Relaxed structures: Ga4PAs3

One point defect at a time was put into Ga4PAs3: Ga vacancy (site 4 of 8); P-on-Ga antisite (site 6 of 8); P-on-Ga antisite (site 7 of 8). The perfect cell has 48 atoms. Its lattice was held, and the atoms relaxed.

A neutral Ga vacancy (site 4 of 8) in Ga4PAs3 (P3m1), 48-atom cell, relaxed in r2SCAN:
{"group": "P31m", "cell": {"a": 6.851, "c": 26.098}, "sites": [["As", "1a", 0, 0, 0.0305], ["As", "1a", 0, 0, 0.2847], ["As", "1a", 0, 0, 0.7762], ["As", "2b", "1/3", "2/3", 0.0305], ["As", "2b", "1/3", "2/3", 0.2852], ["As", "2b", "1/3", "2/3", 0.776], ["As", "3c", 0, 0.3322, 0.4123], ["As", "3c", 0, 0.3333, 0.9033], ["As", "3c", 0, 0.3335, 0.1577], ["Ga", "1a", 0, 0, 0.1249], ["Ga", "1a", 0, 0, 0.3794], ["Ga", "1a", 0, 0, 0.8699], ["Ga", "2b", "1/3", "2/3", 0.1248], ["Ga", "2b", "1/3", "2/3", 0.3801], ["Ga", "2b", "1/3", "2/3", 0.6259], ["Ga", "2b", "1/3", "2/3", 0.87], ["Ga", "3c", 0, 0.3267, 0.5084], ["Ga", "3c", 0, 0.3334, 0.9975], ["Ga", "3c", 0, 0.3335, 0.7409], ["Ga", "3c", 0, 0.3336, 0.2523], ["P", "1a", 0, 0, 0.5389], ["P", "2b", "1/3", "2/3", 0.5344], ["P", "3c", 0, 0.3291, 0.6519]]}

A neutral Ga vacancy (site 4 of 8) in Ga4PAs3 (P3m1), 48-atom cell, relaxed in PBEsol:
{"group": "P31m", "cell": {"a": 6.84, "c": 26.04}, "sites": [["As", "1a", 0, 0, 0.0303], ["As", "1a", 0, 0, 0.285], ["As", "1a", 0, 0, 0.7757], ["As", "2b", "1/3", "2/3", 0.0303], ["As", "2b", "1/3", "2/3", 0.2859], ["As", "2b", "1/3", "2/3", 0.7748], ["As", "3c", 0, 0.3314, 0.4134], ["As", "3c", 0, 0.3336, 0.9027], ["As", "3c", 0, 0.3336, 0.1579], ["Ga", "1a", 0, 0, 0.1249], ["Ga", "1a", 0, 0, 0.3797], ["Ga", "1a", 0, 0, 0.8694], ["Ga", "2b", "1/3", "2/3", 0.1248], ["Ga", "2b", "1/3", "2/3", 0.3811], ["Ga", "2b", "1/3", "2/3", 0.6262], ["Ga", "2b", "1/3", "2/3", 0.869], ["Ga", "3c", 0, 0.3237, 0.5096], ["Ga", "3c", 0, 0.3326, 0.7395], ["Ga", "3c", 0, 0.3335, 0.9971], ["Ga", "3c", 0, 0.334, 0.2526], ["P", "1a", 0, 0, 0.5433], ["P", "2b", "1/3", "2/3", 0.5346], ["P", "3c", 0, 0.3209, 0.6503]]}

A neutral P-on-Ga antisite (site 6 of 8) in Ga4PAs3 (P3m1), 48-atom cell, spin-polarized, relaxed in r2SCAN:
{"group": "P31m", "cell": {"a": 6.851, "c": 26.098}, "sites": [["As", "1a", 0, 0, 0.0306], ["As", "1a", 0, 0, 0.2783], ["As", "1a", 0, 0, 0.7778], ["As", "2b", "1/3", "2/3", 0.0293], ["As", "2b", "1/3", "2/3", 0.2833], ["As", "2b", "1/3", "2/3", 0.778], ["As", "3c", 0, 0.3329, 0.9038], ["As", "3c", 0, 0.3358, 0.1558], ["As", "3c", 0, 0.3364, 0.4129], ["Ga", "1a", 0, 0, 0.125], ["Ga", "1a", 0, 0, 0.626], ["Ga", "1a", 0, 0, 0.8717], ["Ga", "2b", "1/3", "2/3", 0.1231], ["Ga", "2b", "1/3", "2/3", 0.3774], ["Ga", "2b", "1/3", "2/3", 0.6264], ["Ga", "2b", "1/3", "2/3", 0.8719], ["Ga", "3c", 0, 0.3324, 0.9977], ["Ga", "3c", 0, 0.3333, 0.7457], ["Ga", "3c", 0, 0.3348, 0.5071], ["Ga", "3c", 0, 0.3348, 0.2497], ["P", "1a", 0, 0, 0.3792], ["P", "1a", 0, 0, 0.5348], ["P", "2b", "1/3", "2/3", 0.5353], ["P", "3c", 0, 0.3332, 0.655]]}

A neutral P-on-Ga antisite (site 6 of 8) in Ga4PAs3 (P3m1), 48-atom cell, spin-polarized, relaxed in PBEsol:
{"group": "P31m", "cell": {"a": 6.84, "c": 26.04}, "sites": [["As", "1a", 0, 0, 0.0306], ["As", "1a", 0, 0, 0.2806], ["As", "1a", 0, 0, 0.7774], ["As", "2b", "1/3", "2/3", 0.0296], ["As", "2b", "1/3", "2/3", 0.2835], ["As", "2b", "1/3", "2/3", 0.7775], ["As", "3c", 0, 0.333, 0.9037], ["As", "3c", 0, 0.3349, 0.1563], ["As", "3c", 0, 0.3351, 0.4129], ["Ga", "1a", 0, 0, 0.1249], ["Ga", "1a", 0, 0, 0.6258], ["Ga", "1a", 0, 0, 0.8713], ["Ga", "2b", "1/3", "2/3", 0.1235], ["Ga", "2b", "1/3", "2/3", 0.3776], ["Ga", "2b", "1/3", "2/3", 0.626], ["Ga", "2b", "1/3", "2/3", 0.8715], ["Ga", "3c", 0, 0.3326, 0.9977], ["Ga", "3c", 0, 0.3334, 0.7451], ["Ga", "3c", 0, 0.3341, 0.5075], ["Ga", "3c", 0, 0.3345, 0.2503], ["P", "1a", 0, 0, 0.3795], ["P", "1a", 0, 0, 0.5347], ["P", "2b", "1/3", "2/3", 0.5348], ["P", "3c", 0, 0.3333, 0.6543]]}

A neutral P-on-Ga antisite (site 7 of 8) in Ga4PAs3 (P3m1), 48-atom cell, spin-polarized, relaxed in r2SCAN:
{"group": "P31m", "cell": {"a": 6.851, "c": 26.098}, "sites": [["As", "1a", 0, 0, 0.1582], ["As", "1a", 0, 0, 0.4108], ["As", "1a", 0, 0, 0.8988], ["As", "2b", "1/3", "2/3", 0.159], ["As", "2b", "1/3", "2/3", 0.4108], ["As", "2b", "1/3", "2/3", 0.9035], ["As", "3c", 0, 0.6631, 0.0331], ["As", "3c", 0, 0.6644, 0.7761], ["As", "3c", 0, 0.6671, 0.2848], ["Ga", "1a", 0, 0, 0.2524], ["Ga", "1a", 0, 0, 0.5048], ["Ga", "1a", 0, 0, 0.7449], ["Ga", "2b", "1/3", "2/3", 0.253], ["Ga", "2b", "1/3", "2/3", 0.505], ["Ga", "2b", "1/3", "2/3", 0.7433], ["Ga", "2b", "1/3", "2/3", 0.9976], ["Ga", "3c", 0, 0.665, 0.127], ["Ga", "3c", 0, 0.6653, 0.87], ["Ga", "3c", 0, 0.6668, 0.3788], ["Ga", "3c", 0, 0.6673, 0.6243], ["P", "1a", 0, 0, 0.6538], ["P", "1a", 0, 0, 0.9993], ["P", "2b", "1/3", "2/3", 0.6528], ["P", "3c", 0, 0.667, 0.5334]]}

A neutral P-on-Ga antisite (site 7 of 8) in Ga4PAs3 (P3m1), 48-atom cell, spin-polarized, relaxed in PBEsol:
{"group": "P31m", "cell": {"a": 6.84, "c": 26.04}, "sites": [["As", "1a", 0, 0, 0.1582], ["As", "1a", 0, 0, 0.4112], ["As", "1a", 0, 0, 0.9008], ["As", "2b", "1/3", "2/3", 0.1585], ["As", "2b", "1/3", "2/3", 0.4112], ["As", "2b", "1/3", "2/3", 0.9031], ["As", "3c", 0, 0.664, 0.0324], ["As", "3c", 0, 0.6656, 0.7761], ["As", "3c", 0, 0.6669, 0.2849], ["Ga", "1a", 0, 0, 0.2526], ["Ga", "1a", 0, 0, 0.5056], ["Ga", "1a", 0, 0, 0.7441], ["Ga", "2b", "1/3", "2/3", 0.253], ["Ga", "2b", "1/3", "2/3", 0.5057], ["Ga", "2b", "1/3", "2/3", 0.7433], ["Ga", "2b", "1/3", "2/3", 0.997], ["Ga", "3c", 0, 0.6655, 0.8699], ["Ga", "3c", 0, 0.6657, 0.1267], ["Ga", "3c", 0, 0.6668, 0.3792], ["Ga", "3c", 0, 0.667, 0.6246], ["P", "1a", 0, 0, 0.6533], ["P", "1a", 0, 0, 0.999], ["P", "2b", "1/3", "2/3", 0.6527], ["P", "3c", 0, 0.6669, 0.5336]]}
